Relaxed structures: Ga3Al2N5

Biaxial strain was applied to Ga3Al2N5 in the (0001) plane. Positive strain is tensile. Indices refer to the conventional cell of the ordered crystal (R3m). On the cubic axes of the simpler crystal in which Al and Ga aren't told apart, (0001) is of the type {111}. The atoms and the rest of the lattice relaxed, so that the only stress is the imposed one.

Ga3Al2N5 (R3m), -0.75% biaxial strain in the (0001) plane, relaxed in r2SCAN (VASP):
{"group": "R3m", "cell": {"a": 3.124, "c": 38.677}, "sites": [["Al", "3a", 0, 0, 0.0008], ["Al", "3a", 0, 0, 0.399], ["Ga", "3a", 0, 0, 0.1999], ["Ga", "3a", 0, 0, 0.601], ["Ga", "3a", 0, 0, 0.7987], ["N", "3a", 0, 0, 0.1496], ["N", "3a", 0, 0, 0.3501], ["N", "3a", 0, 0, 0.5507], ["N", "3a", 0, 0, 0.748], ["N", "3a", 0, 0, 0.9522]]}

Ga3Al2N5 (R3m), -0.75% biaxial strain in the (0001) plane, relaxed in PBEsol (VASP):
{"group": "R3m", "cell": {"a": 3.123, "c": 38.654}, "sites": [["Al", "3a", 0, 0, 0.6009], ["Al", "3a", 0, 0, 0.9993], ["Ga", "3a", 0, 0, 0.2012], ["Ga", "3a", 0, 0, 0.3991], ["Ga", "3a", 0, 0, 0.8001], ["N", "3a", 0, 0, 0.0481], ["N", "3a", 0, 0, 0.2518], ["N", "3a", 0, 0, 0.4493], ["N", "3a", 0, 0, 0.6499], ["N", "3a", 0, 0, 0.8503]]}

Ga3Al2N5 (R3m), +0.75% biaxial strain in the (0001) plane, relaxed in r2SCAN (VASP):
{"group": "R3m", "cell": {"a": 3.171, "c": 38.448}, "sites": [["Al", "3a", 0, 0, 0.6008], ["Al", "3a", 0, 0, 0.999], ["Ga", "3a", 0, 0, 0.2011], ["Ga", "3a", 0, 0, 0.3987], ["Ga", "3a", 0, 0, 0.7999], ["N", "3a", 0, 0, 0.048], ["N", "3a", 0, 0, 0.2522], ["N", "3a", 0, 0, 0.4495], ["N", "3a", 0, 0, 0.6501], ["N", "3a", 0, 0, 0.8506]]}

Ga3Al2N5 (R3m), +0.75% biaxial strain in the (0001) plane, relaxed in PBEsol (VASP):
{"group": "R3m", "cell": {"a": 3.17, "c": 38.415}, "sites": [["Al", "3a", 0, 0, 0.0008], ["Al", "3a", 0, 0, 0.3993], ["Ga", "3a", 0, 0, 0.2002], ["Ga", "3a", 0, 0, 0.6011], ["Ga", "3a", 0, 0, 0.7991], ["N", "3a", 0, 0, 0.1495], ["N", "3a", 0, 0, 0.3499], ["N", "3a", 0, 0, 0.5504], ["N", "3a", 0, 0, 0.7481], ["N", "3a", 0, 0, 0.9517]]}

Ga3Al2N5 (R3m), +1.5% biaxial strain in the (0001) plane, relaxed in r2SCAN (VASP):
{"group": "R3m", "cell": {"a": 3.195, "c": 38.336}, "sites": [["Al", "3a", 0, 0, 0.001], ["Al", "3a", 0, 0, 0.3993], ["Ga", "3a", 0, 0, 0.2003], ["Ga", "3a", 0, 0, 0.6013], ["Ga", "3a", 0, 0, 0.799], ["N", "3a", 0, 0, 0.1493], ["N", "3a", 0, 0, 0.3498], ["N", "3a", 0, 0, 0.5504], ["N", "3a", 0, 0, 0.7477], ["N", "3a", 0, 0, 0.9518]]}

Ga3Al2N5 (R3m), +1.5% biaxial strain in the (0001) plane, relaxed in PBEsol (VASP):
{"group": "R3m", "cell": {"a": 3.194, "c": 38.299}, "sites": [["Al", "3a", 0, 0, 0.6006], ["Al", "3a", 0, 0, 0.9991], ["Ga", "3a", 0, 0, 0.2008], ["Ga", "3a", 0, 0, 0.3988], ["Ga", "3a", 0, 0, 0.7997], ["N", "3a", 0, 0, 0.0485], ["N", "3a", 0, 0, 0.252], ["N", "3a", 0, 0, 0.4497], ["N", "3a", 0, 0, 0.6502], ["N", "3a", 0, 0, 0.8506]]}

Ga3Al2N5 (R3m), +1.5% biaxial strain in the (0001) plane, other dimensions held, relaxed in r2SCAN (VASP):
{"group": "R3m", "cell": {"a": 3.195, "c": 38.537}, "sites": [["Al", "3a", 0, 0, 0.001], ["Al", "3a", 0, 0, 0.3992], ["Ga", "3a", 0, 0, 0.2002], ["Ga", "3a", 0, 0, 0.6013], ["Ga", "3a", 0, 0, 0.799], ["N", "3a", 0, 0, 0.1494], ["N", "3a", 0, 0, 0.3499], ["N", "3a", 0, 0, 0.5505], ["N", "3a", 0, 0, 0.7478], ["N", "3a", 0, 0, 0.9519]]}

Ga3Al2N5 (R3m), +1.5% biaxial strain in the (0001) plane, other dimensions held, relaxed in PBEsol (VASP):
{"group": "R3m", "cell": {"a": 3.194, "c": 38.537}, "sites": [["Al", "3a", 0, 0, 0.6007], ["Al", "3a", 0, 0, 0.9991], ["Ga", "3a", 0, 0, 0.2009], ["Ga", "3a", 0, 0, 0.3989], ["Ga", "3a", 0, 0, 0.7998], ["N", "3a", 0, 0, 0.0484], ["N", "3a", 0, 0, 0.252], ["N", "3a", 0, 0, 0.4496], ["N", "3a", 0, 0, 0.6502], ["N", "3a", 0, 0, 0.8506]]}
